Relaxed structures: TaWS2Se2

One point defect at a time was put into TaWS2Se2: Se vacancy (next to 3 W); S-on-Se antisite (next to 3 W); W vacancy. The perfect cell has 24 atoms. Its lattice was held, and the atoms relaxed.

A neutral Se vacancy (next to 3 W) in TaWS2Se2 (P3m1), 24-atom cell, relaxed in PBE+D3(BJ) (VASP):
{"group": "P3m1", "cell": {"a": 6.579, "c": 12.353}, "sites": [["S", "1a", 0, 0, 0.6218], ["S", "1b", "1/3", "2/3", 0.1178], ["S", "3d", 0.3341, 0.167, 0.1177], ["S", "3d", 0.5037, 0.0074, 0.6259], ["Se", "1b", "1/3", "2/3", 0.385], ["Se", "3d", 0.0022, 0.5011, 0.8832], ["Se", "3d", 0.3329, 0.1665, 0.3844], ["Ta", "1a", 0, 0, 0.2424], ["Ta", "3d", 0.0002, 0.5001, 0.2434], ["W", "1b", "1/3", "2/3", 0.7457], ["W", "3d", 0.3214, 0.1607, 0.7468]]}

A neutral S-on-Se antisite (next to 3 W) in TaWS2Se2 (P3m1), 24-atom cell, relaxed in PBE+D3(BJ) (VASP):
{"group": "P3m1", "cell": {"a": 6.579, "c": 12.353}, "sites": [["S", "1a", 0, 0, 0.6227], ["S", "1a", 0, 0, 0.8713], ["S", "1b", "1/3", "2/3", 0.1184], ["S", "3d", 0.333, 0.1665, 0.1179], ["S", "3d", 0.5003, 0.0006, 0.6256], ["Se", "1b", "1/3", "2/3", 0.3847], ["Se", "3d", 0.3333, 0.1667, 0.3849], ["Se", "3d", 0.5, 0, 0.8846], ["Ta", "1a", 0, 0, 0.2433], ["Ta", "3d", 0.5003, 0.0006, 0.2434], ["W", "1b", "1/3", "2/3", 0.7474], ["W", "3d", 0.3298, 0.1649, 0.7475]]}

A neutral W vacancy in TaWS2Se2 (P3m1), 24-atom cell, relaxed in PBE+D3(BJ) (VASP):
{"group": "P3m1", "cell": {"a": 6.579, "c": 12.353}, "sites": [["S", "1a", 0, 0, 0.1194], ["S", "1c", "2/3", "1/3", 0.6235], ["S", "3d", 0.1645, 0.329, 0.6266], ["S", "3d", 0.501, 0.0019, 0.1192], ["Se", "1a", 0, 0, 0.3844], ["Se", "1c", "2/3", "1/3", 0.8738], ["Se", "3d", 0.0005, 0.5003, 0.3868], ["Se", "3d", 0.1724, 0.3448, 0.8857], ["Ta", "1c", "2/3", "1/3", 0.2456], ["Ta", "3d", 0.1679, 0.3359, 0.2441], ["W", "3d", 0.0156, 0.5078, 0.7401]]}
